Crystal record: RhFeBi2O8 (Cmmm)

This crystal was built from IrFeBi2O8 (P2/m) by replacing Ir by Rh.

The geometry is from r2SCAN (VASP, 520 eV cutoff) under symmetry constraints. Single-point runs followed with OFR2 (VASP). Values from PBEsol (VASP) and the machine-learned potential SevenNet-l3i5 follow a separate relaxation.

Computing times, on virtual CPUs of a shared AMD EPYC server
Method | k-points | One run
r2SCAN (VASP) | 7×5×7 | not given
r2SCAN (GPAW) | 7×5×7 | 12 min on 8 CPUs
PBEsol (VASP) | 7×5×7 | not given
OFR2 (VASP) | 7×5×7 | not given
HSE06 (VASP) | 4×3×4 | not given
SevenNet-l3i5 | n/a | 1 s on 1 CPU
PBEsol+DMFT (w2dynamics) | 8×8×6 | not given
One run is the wall time to compute the 12-atom cell from scratch, at fixed geometry with those k-points, plus any analysis of its bands, orbitals and charges, which differs between methods. DMFT's k-points and times are for primitive cells, which can have fewer atoms, and one run covers its bands and all the iterations of its loop.

r2SCAN tends to overstate a metal's moments. r2SCAN often misses the gap of magnetic compounds like this one. OFR2 is an orbital-free form of r2SCAN, made for metals, which takes the density's Laplacian in place of the kinetic energy density. The density of states is a broadened average over interpolated bands, and can be 20% or more from the value at the Fermi level itself. The spins were started parallel, and another order may lie lower.

The crystal is orthorhombic (Cmmm). Its primitive cell in POSCAR format:
RhFeBi2O8
1.0
4.7244 0 0.0603
0 6.5691 0
0.0014 0 4.7248
O Fe Rh Bi
8 1 1 2
Direct
0.204 0 0.204
0.796 0 0.796
0.2042 0.5 0.2042
0.7958 0.5 0.7958
0.3186 0.2494 0.6814
0.6814 0.7506 0.3186
0.6814 0.2494 0.3186
0.3186 0.7506 0.6814
0.5 0 0.5
0.5 0.5 0.5
0 0.2493 0
0 0.7507 0

At 0 K, SevenNet-l3i5 finds no imaginary vibration in a supercell of 48 atoms.

Property | Method and value
Formation energy (eV/atom) | r2SCAN gives −1.074
Spin moment per atom (μB) | r2SCAN gives 0.42, PBEsol gives 0.14, OFR2 gives 0.40
Volume per atom (Å³) | r2SCAN gives 12.22, SevenNet-l3i5 gives 12.94
Bulk modulus (GPa) | SevenNet-l3i5 gives 145
Density of states within 0.4 eV of E_F (states/eV per atom) | r2SCAN gives 0.34, PBEsol gives 0.59, OFR2 gives 0.44

It has no band gap in r2SCAN, and the states at the Fermi level are mainly Rh d and O p. Dynamical mean-field theory (PBEsol+DMFT in w2dynamics; U = 7.2 eV and J = 0.82 eV on Fe d; U = 4.5 eV and J = 0.67 eV on Rh d; a static U of 8 eV on O p) describes the paramagnet at 600 K. Such results depend on U and J, and a gap is typically 0.6 eV off. The paramagnet is an insulator, whose states are 61% Fe and Rh d just below the gap and 22% just above. It has a gap of about 0.4 eV and unscreened d moments of up to 4.6 μB.